Crystal record: Cs6Mn2O7 (P21/c)

The starting structure is that of Cs6Cr2O7 (P21/c), with Cr replaced by Mn.

Method
VASP relaxed the atoms and the lattice in PBE+U, with PBE PAW potentials (O, Mn_pv, Cs_sv), a 520 eV cutoff, Gaussian smearing of 0.05 eV, U = 3.9 eV on Mn d and 4×2×2 k-points along the computed cell's own vectors. r2SCAN was run once at that geometry, with no U, from the same starting spins. The spins are collinear and spin–orbit coupling is left out, so no moment has an orbital part. An atom's moment is the part within a sphere round it, so the atoms' moments needn't add up to the cell's. In a test, such moments on V to Ni lay typically 0.2 to 0.4 μB from measured ordered moments. In a test, a search of spin orders like the one below ended with antiparallel spins for three in four known antiferromagnets, and with parallel ones for seven in eight ferromagnets.

Computing times, on virtual CPUs of a shared Intel Xeon server
Method | k-points | Work | Runs | Total CPU time
PBE+U (VASP) | 4×2×2 | 1 cell of 30 atoms, relaxed | 11 | 20 h
r2SCAN (VASP) | 4×2×2 | 1 cell of 30 atoms, fixed geometry | 1 | 2.5 h
A total includes any relaxation, mostly from another method's geometry, and further runs for band edges, spin states, other properties or references, whose cells and meshes can differ.

The PBE+U formation energy is against the pure elements, each relaxed by the same method but with no U on Mn. It includes the fitted corrections of Wang et al. (2021) that the Materials Project uses: −0.687 eV for each O and −1.668 eV for each Mn. In a test on known compounds, such values lay typically 0.05 eV per atom from measured enthalpies, and over 0.18 in one case of ten. It doesn't show whether the crystal is stable against other compounds.

Structure
The crystal is monoclinic (P21/c). Its 30-atom cell in POSCAR format:
Cs6Mn2O7
1.0
7.51 0 -0.0956
0 9.8266 0
-7.4793 0 10.1656
O Mn Cs
14 4 12
Direct
0 0 0
0 0.5 0.5
0.2396 0.9079 0.2943
0.7604 0.4079 0.2057
0.7604 0.0921 0.7057
0.2396 0.5921 0.7943
0.0074 0.7138 0.0753
0.9926 0.2138 0.4247
0.9926 0.2862 0.9247
0.0074 0.7862 0.5753
0.4404 0.8311 0.1693
0.5596 0.3311 0.3307
0.5596 0.1689 0.8307
0.4404 0.6689 0.6693
0.8206 0.3601 0.3604
0.8206 0.1399 0.8604
0.1794 0.8601 0.1396
0.1794 0.6399 0.6396
0.0882 0.2077 0.2142
0.9118 0.7077 0.2858
0.9118 0.7923 0.7858
0.0882 0.2923 0.7142
0.298 0.5244 0.0502
0.702 0.0244 0.4498
0.702 0.4756 0.9498
0.298 0.9756 0.5502
0.5579 0.6385 0.4123
0.4421 0.1385 0.0877
0.4421 0.3615 0.5877
0.5579 0.8615 0.9123

Spin moments in μB, in the same order of atoms:
PBE+U: 0.00 0.00 0.04 −0.04 −0.04 0.04 0.04 −0.04 −0.04 0.04 0.04 −0.04 −0.04 0.04 2.90 2.90 −2.90 −2.90 0.00 0.00 0.00 0.00 0.00 0.00 0.00 0.00 0.00 0.00 0.00 0.00
r2SCAN: 0.00 0.00 −0.02 0.02 0.02 −0.02 −0.02 0.02 0.02 −0.02 −0.02 0.02 0.02 −0.02 2.62 2.62 −2.62 −2.62 0.00 0.00 0.00 0.00 0.00 0.00 0.00 0.00 0.00 0.00 0.00 0.00

Results
Net spin moment of the 30-atom cell: PBE+U gives 0.00 μB, r2SCAN gives 0.00 μB
Formation energy: PBE+U gives −1.714 eV/atom
Volume: PBE+U gives 24.77 Å³ per atom

In PBE+U the state given has antiparallel spins that cancel, and a gap at the computed k-points. Its spins started with sizes of 5 μB on Mn. The crystal was first relaxed from a start with parallel spins, and two other patterns of signs were then tried at that geometry. The lower lay 17 meV per atom of Mn below the first state, so it was relaxed in its turn and is the one given. The first had parallel spins, with a net moment of 12.00 μB for this cell. An order that wasn't tried may lie lower. The relaxation kept the symmetry of the atoms and their starting spins. Any distortions of under 0.02 Å were then averaged out.